Relaxed structures: ScHfSn

In ScHfSn, every Sn atom was replaced by Ga, In or Pb. Each began in the structure of ScHfSn, and the atoms and the lattice relaxed within its symmetry.

ScHfSn (P4/nmm), relaxed in PBEsol (Quantum ESPRESSO):
{"group": "P4/nmm", "origin": 2, "cell": {"a": 4.188, "c": 7.757}, "sites": [["Hf", "2a", 0.25, 0.75, 0], ["Sc", "2c", 0.25, 0.25, 0.6667], ["Sn", "2c", 0.25, 0.25, 0.2832]]}

ScHfGa (P4/nmm), relaxed in PBEsol (Quantum ESPRESSO):
{"group": "P4/nmm", "origin": 2, "cell": {"a": 4.046, "c": 7.469}, "sites": [["Ga", "2c", 0.25, 0.25, 0.2734], ["Hf", "2a", 0.25, 0.75, 0], ["Sc", "2c", 0.25, 0.25, 0.6541]]}

ScHfIn (P4/nmm), relaxed in PBEsol (Quantum ESPRESSO):
{"group": "P4/nmm", "origin": 2, "cell": {"a": 4.194, "c": 7.795}, "sites": [["Hf", "2a", 0.25, 0.75, 0], ["In", "2c", 0.25, 0.25, 0.2824], ["Sc", "2c", 0.25, 0.25, 0.6697]]}

ScHfPb (P4/nmm), relaxed in PBEsol (Quantum ESPRESSO):
{"group": "P4/nmm", "origin": 2, "cell": {"a": 4.221, "c": 7.855}, "sites": [["Hf", "2a", 0.25, 0.75, 0], ["Pb", "2c", 0.25, 0.25, 0.2897], ["Sc", "2c", 0.25, 0.25, 0.6721]]}

ScHfGa (P4/nmm), held on the lattice of ScHfSn, relaxed in r2SCAN (VASP):
{"group": "P4/nmm", "origin": 2, "cell": {"a": 4.232, "c": 7.812}, "sites": [["Ga", "2c", 0.25, 0.25, 0.2626], ["Hf", "2a", 0.25, 0.75, 0], ["Sc", "2c", 0.25, 0.25, 0.6634]]}

ScHfGa (P4/nmm), held on the lattice of ScHfSn, relaxed in PBEsol (Quantum ESPRESSO):
{"group": "P4/nmm", "origin": 2, "cell": {"a": 4.188, "c": 7.757}, "sites": [["Ga", "2c", 0.25, 0.25, 0.2662], ["Hf", "2a", 0.25, 0.75, 0], ["Sc", "2c", 0.25, 0.25, 0.662]]}
